Relaxed structures: LaCoN3

One point defect at a time was put into LaCoN3: N vacancy (site 1 of 3); Co vacancy; F interstitial. The perfect cell has 30 atoms. Its lattice was held, and the atoms relaxed.

A neutral N vacancy (site 1 of 3) in LaCoN3 (C2/m), 30-atom cell, spin-polarized, relaxed in r2SCAN:
29
Lattice="1.6973 0 -7.2505 -5.3534 -6.0682 -0.0108 -5.3534 6.0682 -0.0108" pbc="T T T"
N -2.12 -3.924 -7.015
N -2.12 3.924 -7.015
N -2.125 0 -6.874
N -4.982 -4.113 -6.414
N -4.982 4.113 -6.414
N -5.241 0 -6.252
La -7.605 0 -5.237
La -2.451 -2.043 -5.075
La -2.451 2.043 -5.075
Co -4.68 -4.101 -4.78
Co -4.68 4.101 -4.78
Co -4.678 0 -4.71
N -3.028 -4.108 -3.853
N -3.028 4.108 -3.853
N -3.071 0 -3.777
N -5.981 -4.015 -3.467
N -5.981 4.015 -3.467
N -5.925 0 -3.399
Co -4.315 -4.031 -2.549
Co -4.315 4.031 -2.549
Co -4.307 0 -2.406
La -6.61 -2.043 -2.185
La -1.204 0 -2.194
La -6.61 2.043 -2.185
N -4.009 -3.973 -0.917
N -4.009 3.973 -0.917
N -4.038 0 -0.77
N -6.858 -4.113 -0.319
N -6.858 4.113 -0.319

A neutral N vacancy (site 1 of 3) in LaCoN3 (C2/m), 30-atom cell, spin-polarized, relaxed in PBEsol:
29
Lattice="1.66 0 -7.207 -5.2981 -6.0171 -0.0253 -5.2981 6.0171 -0.0253" pbc="T T T"
N -2.11 -3.905 -6.962
N -2.11 3.905 -6.962
N -2.137 0 -6.831
N -4.941 -4.071 -6.405
N -4.941 4.071 -6.405
N -5.222 0 -6.226
La -7.542 0 -5.222
La -2.434 -2.024 -5.053
La -2.434 2.024 -5.053
Co -4.632 -4.064 -4.768
Co -4.632 4.064 -4.768
Co -4.63 0 -4.697
N -3.001 -4.073 -3.831
N -3.038 0 -3.766
N -3.001 4.073 -3.831
N -5.934 -3.983 -3.473
N -5.934 3.983 -3.473
N -5.885 0 -3.413
Co -4.289 -3.997 -2.544
Co -4.289 3.997 -2.544
Co -4.28 0 -2.414
La -6.546 -2.024 -2.2
La -1.203 0 -2.185
La -6.546 2.024 -2.2
N -3.97 -3.946 -0.91
N -3.97 3.946 -0.91
N -4.012 0 -0.775
N -6.782 -4.069 -0.358
N -6.782 4.069 -0.358

A neutral Co vacancy in LaCoN3 (C2/m), 30-atom cell, spin-polarized, relaxed in r2SCAN:
29
Lattice="1.6973 0 -7.2505 -5.3534 -6.0682 -0.0108 -5.3534 6.0682 -0.0108" pbc="T T T"
N -2.124 0 -7.068
N -2.117 -4.199 -6.968
N -7.411 -1.835 -6.996
N -4.655 0.525 -6.453
N -5.041 -3.993 -6.364
N -5.025 3.978 -6.368
La -2.424 -1.971 -5.062
La -2.458 1.917 -5.059
La -7.787 -0.009 -4.988
Co -4.732 -3.999 -4.734
Co -4.718 3.988 -4.737
N -3.08 -3.983 -3.817
N -2.97 -0.03 -3.842
N -3.081 3.967 -3.813
N -6.006 -4.075 -3.421
N -6.151 -0.013 -3.354
N -5.999 4.046 -3.428
Co -4.414 -0.045 -2.64
Co -4.356 -4.086 -2.498
Co -4.356 4.066 -2.5
La -6.657 -2.066 -2.197
La -6.649 2.045 -2.22
La -1.341 -0.009 -2.127
N -4.038 -0.049 -0.978
N -4.031 -4.153 -0.868
N -4.007 4.155 -0.876
N -6.941 -4.015 -0.266
N -6.925 3.98 -0.269
N -6.8 -0.053 -0.045

A neutral Co vacancy in LaCoN3 (C2/m), 30-atom cell, spin-polarized, relaxed in PBEsol:
29
Lattice="1.66 0 -7.207 -5.2981 -6.0171 -0.0253 -5.2981 6.0171 -0.0253" pbc="T T T"
N -7.342 -1.823 -6.972
N -2.089 0.015 -7.021
N -2.128 -4.139 -6.911
N -5.007 -3.968 -6.35
N -4.56 0.503 -6.439
N -4.993 3.947 -6.364
La -2.44 -1.96 -5.025
La -7.7 -0.011 -4.997
La -2.48 1.885 -5.023
Co -4.701 -3.989 -4.715
Co -4.686 3.968 -4.729
N -3.059 -3.972 -3.799
N -2.982 -0.041 -3.79
N -3.059 3.947 -3.804
N -5.974 -4.055 -3.415
N -6.067 -0.018 -3.381
N -5.966 4.022 -3.432
Co -4.396 -0.053 -2.614
Co -4.335 -4.057 -2.491
Co -4.335 4.036 -2.505
La -6.6 -2.043 -2.198
La -6.585 2.019 -2.226
La -1.351 -0.012 -2.099
N -3.982 -0.051 -0.973
N -4.005 -4.106 -0.858
N -3.973 4.118 -0.88
N -6.862 -3.97 -0.3
N -6.849 3.937 -0.313
N -6.661 0.002 -0.145

A neutral F interstitial in LaCoN3 (C2/m), 30-atom cell, spin-polarized, relaxed in r2SCAN:
{"group": "C2/m", "cell": {"a": 10.707, "b": 12.136, "c": 7.447, "beta": 103.06}, "sites": [["Co", "4i", 0.0436, 0.5, 0.6542], ["Co", "8j", 0.0426, 0.1716, 0.6511], ["F", "2a", 0, 0, 0], ["La", "4i", 0.1561, 0, 0.2752], ["La", "8j", 0.166, 0.3376, 0.303], ["N", "4i", 0.1072, 0.5, 0.8789], ["N", "4i", 0.1324, 0.5, 0.4731], ["N", "4i", 0.1541, 0.5, 0.0375], ["N", "8j", 0.1076, 0.1788, 0.8771], ["N", "8j", 0.1307, 0.1669, 0.4673], ["N", "8j", 0.1498, 0.1842, 0.0346]]}

A neutral F interstitial in LaCoN3 (C2/m), 30-atom cell, spin-polarized, relaxed in PBEsol:
{"group": "C2/m", "cell": {"a": 10.596, "b": 12.034, "c": 7.396, "beta": 102.7}, "sites": [["Co", "4i", 0.0424, 0.5, 0.6537], ["Co", "8j", 0.0418, 0.1718, 0.6519], ["F", "2a", 0, 0, 0], ["La", "4i", 0.1553, 0, 0.2757], ["La", "8j", 0.1668, 0.3368, 0.3028], ["N", "4i", 0.1063, 0.5, 0.8803], ["N", "4i", 0.1332, 0.5, 0.474], ["N", "4i", 0.1529, 0.5, 0.0402], ["N", "8j", 0.1076, 0.1787, 0.8789], ["N", "8j", 0.1317, 0.167, 0.4685], ["N", "8j", 0.1507, 0.1835, 0.0378]]}
